Relaxed structures: AgAu3Sb

In AgAu3Sb, a fraction x of the Sb atoms was replaced by In. Every composition used one cell of 10 atoms with 2 of these sites, and the atoms and the lattice relaxed.

AgAu3Sb (C2/c), relaxed in vdW-DF-cx (SIESTA):
{"group": "C2/c", "cell": {"a": 5.103, "b": 15.02, "c": 5.093, "beta": 107.97}, "sites": [["Ag", "4e", 0, 0.1453, 0.25], ["Au", "4e", 0, 0.0466, 0.75], ["Au", "4e", 0, 0.2486, 0.75], ["Au", "4e", 0, 0.4497, 0.75], ["Sb", "4e", 0, 0.3501, 0.25]]}

Ag2Au6InSb (C2), relaxed in HSE06 (our DFT code):
{"group": "C2", "cell": {"a": 5.049, "b": 15.196, "c": 5.025, "beta": 104.24}, "sites": [["Ag", "2a", 0, 0.1478, 0], ["Ag", "2b", 0, 0.8538, 0.5], ["Au", "2a", 0, 0.5476, 0], ["Au", "2a", 0, 0.7528, 0], ["Au", "2a", 0, 0.9509, 0], ["Au", "2b", 0, 0.0485, 0.5], ["Au", "2b", 0, 0.2526, 0.5], ["Au", "2b", 0, 0.4475, 0.5], ["In", "2a", 0, 0.3513, 0], ["Sb", "2b", 0, 0.6472, 0.5]]}

Ag2Au6InSb (C2), relaxed in vdW-DF-cx (SIESTA):
{"group": "C2", "cell": {"a": 5.009, "b": 15.092, "c": 4.997, "beta": 104.96}, "sites": [["Ag", "2a", 0, 0.1473, 0], ["Ag", "2b", 0, 0.8541, 0.5], ["Au", "2a", 0, 0.5482, 0], ["Au", "2a", 0, 0.7532, 0], ["Au", "2a", 0, 0.9518, 0], ["Au", "2b", 0, 0.0471, 0.5], ["Au", "2b", 0, 0.2517, 0.5], ["Au", "2b", 0, 0.4471, 0.5], ["In", "2a", 0, 0.3506, 0], ["Sb", "2b", 0, 0.6489, 0.5]]}

AgAu3In (C2/c), relaxed in vdW-DF-cx (SIESTA):
{"group": "C2/c", "cell": {"a": 5.081, "b": 14.684, "c": 5.058, "beta": 109.14}, "sites": [["Ag", "4e", 0, 0.1472, 0.25], ["Au", "4e", 0, 0.0498, 0.75], ["Au", "4e", 0, 0.2495, 0.75], ["Au", "4e", 0, 0.4487, 0.75], ["In", "4e", 0, 0.3509, 0.25]]}
